Relaxed structures: La2Au3GaAl4

The amount of Sn in La2Au3GaAl4 was varied, by putting it in place of one Al atom (site 2 of 3) in cells of 20 and 10 atoms. In each cell the atoms and the lattice relaxed.

La2Au3GaAl4 (P-4m2), relaxed in mBEEF (VASP):
{"group": "P-4m2", "cell": {"a": 4.398, "c": 10.489}, "sites": [["Al", "1c", 0.5, 0.5, 0.5], ["Al", "1d", 0, 0, 0.5], ["Al", "2g", 0, 0.5, 0.8659], ["Au", "1a", 0, 0, 0], ["Au", "2g", 0, 0.5, 0.6272], ["Ga", "1b", 0.5, 0.5, 0], ["La", "2g", 0, 0.5, 0.2481]]}

La2Au3GaAl4 (P-4m2), relaxed in HSEsol (our DFT code):
{"group": "P-4m2", "cell": {"a": 4.387, "c": 10.484}, "sites": [["Al", "1c", 0.5, 0.5, 0.5], ["Al", "1d", 0, 0, 0.5], ["Al", "2g", 0, 0.5, 0.8645], ["Au", "1a", 0, 0, 0], ["Au", "2g", 0, 0.5, 0.6271], ["Ga", "1b", 0.5, 0.5, 0], ["La", "2g", 0, 0.5, 0.2484]]}

La2Au3GaAl4 (P-4m2), relaxed in HSE06 (our DFT code):
{"group": "P-4m2", "cell": {"a": 4.421, "c": 10.568}, "sites": [["Al", "1c", 0.5, 0.5, 0.5], ["Al", "1d", 0, 0, 0.5], ["Al", "2g", 0, 0.5, 0.8644], ["Au", "1a", 0, 0, 0], ["Au", "2g", 0, 0.5, 0.6269], ["Ga", "1b", 0.5, 0.5, 0], ["La", "2g", 0, 0.5, 0.2484]]}

Sn substituting for Al (site 2 of 3) in La2Au3GaAl4 (P-4m2), 12.5% Sn, relaxed in PBEsol (our DFT code):
{"group": "I-42m", "cell": {"a": 6.239, "c": 21.184}, "sites": [["Al", "2a", 0, 0, 0], ["Al", "4c", 0, 0.5, 0], ["Al", "8i", 0.2489, 0.2489, 0.815], ["Au", "4e", 0, 0, 0.2509], ["Au", "8i", 0.2386, 0.2386, 0.9327], ["Ga", "4d", 0, 0.5, 0.25], ["La", "8i", 0.2498, 0.2498, 0.6288], ["Sn", "2b", 0, 0, 0.5]]}

Sn substituting for Al (site 2 of 3) in La2Au3GaAl4 (P-4m2), 12.5% Sn, relaxed in r2SCAN (our DFT code):
{"group": "I-42m", "cell": {"a": 6.283, "c": 21.351}, "sites": [["Al", "2a", 0, 0, 0], ["Al", "4c", 0, 0.5, 0], ["Al", "8i", 0.2488, 0.2488, 0.8147], ["Au", "4e", 0, 0, 0.251], ["Au", "8i", 0.2383, 0.2383, 0.9326], ["Ga", "4d", 0, 0.5, 0.25], ["La", "8i", 0.2499, 0.2499, 0.6291], ["Sn", "2b", 0, 0, 0.5]]}

Sn substituting for Al (site 2 of 3) in La2Au3GaAl4 (P-4m2), 12.5% Sn, relaxed in mBEEF (VASP):
{"group": "I-42m", "cell": {"a": 6.239, "c": 21.249}, "sites": [["Al", "2a", 0, 0, 0], ["Al", "4c", 0, 0.5, 0], ["Al", "8i", 0.2489, 0.2489, 0.8147], ["Au", "4e", 0, 0, 0.251], ["Au", "8i", 0.2389, 0.2389, 0.9328], ["Ga", "4d", 0, 0.5, 0.25], ["La", "8i", 0.2497, 0.2497, 0.1289], ["Sn", "2b", 0, 0, 0.5]]}

Sn substituting for Al (site 2 of 3) in La2Au3GaAl4 (P-4m2), 12.5% Sn, relaxed in HSEsol (our DFT code):
{"group": "I-42m", "cell": {"a": 6.219, "c": 21.254}, "sites": [["Al", "2a", 0, 0, 0], ["Al", "4c", 0, 0.5, 0], ["Al", "8i", 0.2488, 0.2488, 0.8156], ["Au", "4e", 0, 0, 0.2509], ["Au", "8i", 0.2394, 0.2394, 0.933], ["Ga", "4d", 0, 0.5, 0.25], ["La", "8i", 0.2497, 0.2497, 0.6283], ["Sn", "2b", 0, 0, 0.5]]}

Sn substituting for Al (site 2 of 3) in La2Au3GaAl4 (P-4m2), 12.5% Sn, relaxed in HSE06 (our DFT code):
{"group": "I-42m", "cell": {"a": 6.268, "c": 21.442}, "sites": [["Al", "2a", 0, 0, 0], ["Al", "4c", 0, 0.5, 0], ["Al", "8i", 0.2487, 0.2487, 0.8156], ["Au", "4e", 0, 0, 0.2509], ["Au", "8i", 0.2389, 0.2389, 0.9329], ["Ga", "4d", 0, 0.5, 0.25], ["La", "8i", 0.2497, 0.2497, 0.6285], ["Sn", "2b", 0, 0, 0.5]]}

Sn substituting for Al (site 2 of 3) in La2Au3GaAl4 (P-4m2), 25% Sn, relaxed in PBEsol (our DFT code):
10
Lattice="4.3692 0 0 0 4.3692 0 0 0 10.9891" pbc="T T T"
Au 0 0 0
Ga 2.185 2.185 0
Al 2.185 0 1.411
La 0 2.185 2.625
Au 2.185 0 3.891
Sn 0 0 5.495
Al 2.185 2.185 5.495
Au 0 2.185 7.098
La 2.185 0 8.364
Al 0 2.185 9.579

Sn substituting for Al (site 2 of 3) in La2Au3GaAl4 (P-4m2), 25% Sn, relaxed in r2SCAN (our DFT code):
10
Lattice="4.4055 0 0 0 4.4055 0 0 0 11.0567" pbc="T T T"
Au 0 0 0
Ga 2.203 2.203 0
Al 2.203 0 1.412
La 0 2.203 2.634
Au 2.203 0 3.914
Sn 0 0 5.528
Al 2.203 2.203 5.528
Au 0 2.203 7.143
La 2.203 0 8.423
Al 0 2.203 9.645

Sn substituting for Al (site 2 of 3) in La2Au3GaAl4 (P-4m2), 25% Sn, relaxed in mBEEF (VASP):
10
Lattice="4.3892 0 0 0 4.3892 0 0 0 10.9404" pbc="T T T"
Au 0 0 0
Ga 2.195 2.195 0
Al 2.195 0 1.399
La 0 2.195 2.61
Au 2.195 0 3.892
Sn 0 0 5.47
Al 2.195 2.195 5.47
Au 0 2.195 7.048
La 2.195 0 8.33
Al 0 2.195 9.541

Sn substituting for Al (site 2 of 3) in La2Au3GaAl4 (P-4m2), 25% Sn, relaxed in HSEsol (our DFT code):
10
Lattice="4.3544 0 0 0 4.3544 0 0 0 11.0098" pbc="T T T"
Au 0 0 0
Ga 2.177 2.177 0
Al 2.177 0 1.426
La 0 2.177 2.633
Au 2.177 0 3.913
Sn 0 0 5.505
Al 2.177 2.177 5.505
Au 0 2.177 7.097
La 2.177 0 8.377
Al 0 2.177 9.583

Sn substituting for Al (site 2 of 3) in La2Au3GaAl4 (P-4m2), 25% Sn, relaxed in HSE06 (our DFT code):
10
Lattice="4.3944 0 0 0 4.3944 0 0 0 11.1005" pbc="T T T"
Au 0 0 0
Ga 2.197 2.197 0
Al 2.197 0 1.436
La 0 2.197 2.651
Au 2.197 0 3.938
Sn 0 0 5.55
Al 2.197 2.197 5.55
Au 0 2.197 7.162
La 2.197 0 8.449
Al 0 2.197 9.665
